Computed properties of Ge2SO3 (Cm)

Ge2SO3 was derived from TiS2 (P63mc) by replacing Ti by Ge, then replacing 75% of the S by O in an ordered pattern.

Structure relaxed by r2SCAN+rVV10 in our DFT code. Also run on that structure: the hybrid HSE06 (our DFT code). Relaxed separately: rVV10 (our DFT code).

Computing times, on virtual CPUs of a shared AMD EPYC server
Method | k-points | One run
r2SCAN+rVV10 (our DFT code) | 7×7×7 | 3.6 min on 1 CPU
rVV10 (our DFT code) | 7×7×7 | 2.4 min on 1 CPU
DD-RSH-CAM+SOC (our DFT code) | 4×4×4 | 6.9 min on 6 CPUs
HSE06 (our DFT code) | 5×5×5 | 2.4 min on 2 CPUs
RPA@r2SCAN (VASP) | n/a | not given
One run is the wall time to compute the 12-atom cell from scratch, at fixed geometry with those k-points, plus any analysis of its bands, orbitals and charges, which differs between methods. One run of DD-RSH-CAM+SOC (our DFT code) leaves out the run for its permittivity. Semilocal runs correct the energies, forces and stresses of HSE06 (our DFT code) for a coarse k-mesh, and a single run's time leaves them out. The RPA's time for a cell covers about twenty starts of its program, on the primitive cell and several k-meshes, which count as one run.

The formation energy's elemental references include the S8 molecule. The HSE06 k-mesh is coarse, which can put its gap about 0.05 eV off.

Property | Method and value
Band gap (eV) | r2SCAN+rVV10 gives 1.30, HSE06 gives 2.02, rVV10 gives 0.56
Formation energy (eV/atom) | r2SCAN+rVV10 gives −1.241, rVV10 gives −1.137
Volume per atom (Å³) | r2SCAN+rVV10 gives 13.51, rVV10 gives 14.02
Bulk modulus (GPa) | rVV10 gives 56

In r2SCAN+rVV10 the gap is nearly direct in this ordered cell; the valence edge is mainly S p. The hybrid DD-RSH-CAM+SOC in our DFT code disagrees on the band gap, giving 2.91 eV.

At 0 K, r2SCAN+rVV10 finds no imaginary vibration at the zone centre. Its r2SCAN+rVV10 energy of mixing from GeS2 and GeO2 in the P63mc structure is +134 meV/atom. The RPA's numerical error is about 5 meV per atom in a crystal with a clear gap and 15 in one without, or at times three times that, so it doesn't resolve smaller differences. In RPA@r2SCAN (VASP), at the r2SCAN+rVV10 geometry, this crystal's formation energy from the elements is −1.242 eV/atom, and its energy of mixing from GeS2 and GeO2 in the P63mc structure is 133.9 meV/atom.

The crystal is monoclinic (Cm). Its primitive cell in fractional coordinates:
a, b, c = 3.03, 5.109, 10.902 Å; α, β, γ = 103.88°, 97.99°, 90°
S 0.9325 0.9257 0.8649
S 0.682 0.6861 0.364
O 0.4629 0.4562 0.9257
O 0.2121 0.2164 0.4243
O 0.7986 0.138 0.5973
O 0.298 0.6464 0.596
O 0.049 0.7132 0.0979
O 0.5489 0.2015 0.0977
Ge 0.0042 0.3362 0.0083
Ge 0.5039 0.8264 0.0079
Ge 0.2535 0.9317 0.5071
Ge 0.7534 0.421 0.5068